Fe6PtNi2 (P-3m1)

The starting structure is that of Fe2Ni (P-3m1), with 1/3 of the Ni replaced by Pt in one ordered arrangement.

We optimised the atoms and lattice with plane-wave PBEsol in our DFT code, keeping the symmetry. For comparison we relaxed it with the hybrid HSE06 (our DFT code) and the machine-learned potential PET-OMat-S.

Computing times, on virtual CPUs of a shared AMD EPYC server
Method | k-points | One run
PBEsol (our DFT code) | 15×15×2 | 74 s on 1 CPU
r2SCAN (GPAW) | 15×15×2 | not given
MN15-L (VASP) | 15×15×2 | not given
HSE06 (our DFT code) | 14×14×2 | 43 s on 16 CPUs
HISS (our DFT code) | 14×14×2 | 46 s on 16 CPUs
PET-OMat-S | n/a | under 1 s on 1 CPU
One run is the wall time to compute the 9-atom cell from scratch, at fixed geometry with those k-points, plus any analysis of its bands, orbitals and charges, which differs between methods.

A machine-learned potential finds that this structure, once disturbed, distorts and gains at least 20 meV per atom. HSE06 tends to make a metal's bands too wide and its moments too large, so a GGA is often nearer to measurement. The density of states is a broadened average over interpolated bands, and can be 20% or more from the value at the Fermi level itself. Bulk Fe6PtNi2 was computed with parallel spins. At its relaxed geometry under PBEsol, the lower of two antiparallel starts ends within 15 meV per magnetic atom, so the true order is left open. A review of the runs doubts the density of states and spin moment per atom from HISS (our DFT code), as the run may have ended in a false, metastable or unconverged electronic or spin state.

The crystal is trigonal (P-3m1). Its primitive cell in extended XYZ format, in Å:
9
Lattice="2.5588 0 0 -1.2794 2.216 0 0 0 18.6913" pbc="T T T"
Fe 0 1.477 16.456
Fe 1.279 0.739 14.364
Fe 0 1.477 4.327
Fe 1.279 0.739 2.235
Fe 0 1.477 10.388
Fe 1.279 0.739 8.303
Ni 0 0 12.376
Ni 0 0 6.316
Pt 0 0 0

At 0 K, PET-OMat-S finds it unstable, with imaginary vibration at the zone centre (down to 48i cm⁻¹). In PBEsol it is unstable against its elements.

Method | Formation energy (eV/atom) | Spin moment per atom (μB) | Volume per atom (Å³) | Density of states at E_F (states/eV per atom)
PBEsol | 0.090 | 1.91 | 11.78 | 1.04
HSE06 | −0.117 | 2.33 | 12.78 | 0.36
PET-OMat-S | 0.044 | n/a | 12.23 | n/a

It has no band gap in PBEsol, and the states at the Fermi level are mainly Fe d. It has none in HSE06 or HISS either. Local-orbital PBEsol in the program CP2K has no result, as it didn't converge within the allowed steps.